NiCu3InBi (P3m1)

The starting structure is that of Cu2In (P6_3/mmc), with 1/2 of the In replaced by Bi and 1/4 of the Cu replaced by Ni in one ordered arrangement.

Structure relaxed by r2SCAN in the program VASP. Also run on that structure: the hybrid HSE06 (VASP). Relaxed separately: PBEsol (GPAW) and the machine-learned potential PET-OMat-S.

Computing times, on virtual CPUs of a shared Intel Xeon server
Method | k-points | One run
r2SCAN (VASP) | 10×10×6 | not given
r2SCAN (GPAW) | 10×10×6 | 1.9 min on 8 CPUs
PBEsol (GPAW) | 10×10×6 | 3.8 min on 2 CPUs
revTPSS (VASP) | 10×10×6 | not given
HSE06 (VASP) | 8×8×6 | not given
PET-OMat-S | n/a | under 1 s on 1 CPU
One run is the wall time to compute the 6-atom cell from scratch, at fixed geometry with those k-points, plus any analysis of its bands, orbitals and charges, which differs between methods. HSE06 (VASP) takes its exact exchange from every second k-point along each axis.

A machine-learned potential finds that this structure, once disturbed, distorts and gains at least 101 meV per atom. The properties listed below are for a state with no moment on Ni. HSE06 tends to make a metal's bands too wide and its moments too large, so a GGA is often nearer to measurement. The density of states is a broadened average over interpolated bands, and can be 20% or more from the value at the Fermi level itself.

The crystal is trigonal, P3m1 (No. 156), with a = 4.123 Å, c = 6.829 Å. Its sites are Ni 1a (0, 0, 0.529); Cu 1a (0, 0, 0.902), 1c (2/3, 1/3, 0.082), 1b (1/3, 2/3, 0.945); In 1c (2/3, 1/3, 0.697); Bi 1b (1/3, 2/3, 0.344).

Property | Method and value
Formation energy (eV/atom) | r2SCAN gives 0.153, PBEsol gives 0.130, PET-OMat-S gives 0.146
Volume per atom (Å³) | r2SCAN gives 16.75, PBEsol gives 16.10, PET-OMat-S gives 16.73
Bulk modulus (GPa) | PET-OMat-S gives 74
Density of states at E_F (states/eV per atom) | r2SCAN gives 0.40, HSE06 gives 0.32, PBEsol gives 0.42

It has no band gap in r2SCAN. It has none in HSE06 either.

At 0 K, PET-OMat-S finds it unstable, with imaginary vibration in a supercell of 48 atoms (down to 49i cm⁻¹). In r2SCAN it is unstable against its elements.